Computed properties of Au7Mn2 (P-31m)

Au7Mn2 was built from Au7Cu2 (P-31m) by replacing Cu by Mn.

Method
r2SCAN: meta-GGA DFT (our DFT code), gave the structure
PBEsol: plane-wave DFT (our DFT code), relaxed for itself
SevenNet-l3i5: machine-learned potential, relaxed for itself

Computing times, on virtual CPUs of a shared AMD EPYC server
Method | k-points | One run
r2SCAN (our DFT code) | 8×8×5 | 3 min on 1 CPU
r2SCAN (VASP) | 8×8×5 | not given
PBEsol (our DFT code) | 8×8×5 | 80 s on 1 CPU
TM (VASP) | 8×8×5 | not given
r2SCAN (our DFT code, second run) | 8×8×5 | 91 s on 1 CPU
HSE06 (our DFT code) | 8×8×5 | 2.8 min on 16 CPUs
SevenNet-l3i5 | n/a | under 1 s on 1 CPU
PBEsol+DMFT (w2dynamics) | 8×8×6 | not given
One run is the wall time to compute the 9-atom cell from scratch, at fixed geometry with those k-points, plus any analysis of its bands, orbitals and charges, which differs between methods. DMFT's k-points and times are for primitive cells, which can have fewer atoms, and one run covers its bands and all the iterations of its loop.

r2SCAN tends to overstate a metal's moments. The formation energy's elemental references include antiferromagnetic fcc Mn. The density of states is a broadened average over interpolated bands, and can be 20% or more from the value at the Fermi level itself. Bulk Au7Mn2 was computed with parallel spins. At its relaxed geometry under PBEsol, the lower of two antiparallel starts ends about 190 meV per magnetic atom lower, so the moment, gap and stability given are not the ground state's.

Structure
The crystal is trigonal (P-31m). Its primitive cell in extended XYZ format, in Å:
9
Lattice="5.1439 0 0 -2.5719 4.4547 0 0 0 6.7847" pbc="T T T"
Mn 0 2.97 0
Mn 2.572 1.485 0
Au 0 0 0
Au 1.776 0 2.195
Au 3.368 0 4.59
Au -0.888 1.538 2.195
Au -1.684 2.917 4.59
Au 1.684 2.917 2.195
Au 0.888 1.538 4.59

Properties
Property | r2SCAN | PBEsol | SevenNet-l3i5
Formation energy (eV/atom) | −0.119 | 0.055 | 0.036
Spin moment per atom (μB) | 1.00 | 0.91 | n/a
Volume per atom (Å³) | 17.27 | 16.51 | 16.92
Bulk modulus (GPa) | n/a | 153 | 103
Density of states at E_F (states/eV per atom) | 0.31 | 0.45 | n/a
Highest phonon at Γ (cm⁻¹) | n/a | 205 | 189

It has no band gap in r2SCAN. It has none in HSE06 either. Dynamical mean-field theory (PBEsol+DMFT in w2dynamics; U = 6 eV and J = 0.76 eV on Mn d) describes the paramagnet at 600 K. Such results depend on U and J. The paramagnet is a metal whose carriers scatter strongly off the large moments of Mn, so no mass enhancement is given. It has unscreened d moments of up to 3.9 μB.

Stability
At 0 K, PBEsol finds no imaginary vibration at the zone centre.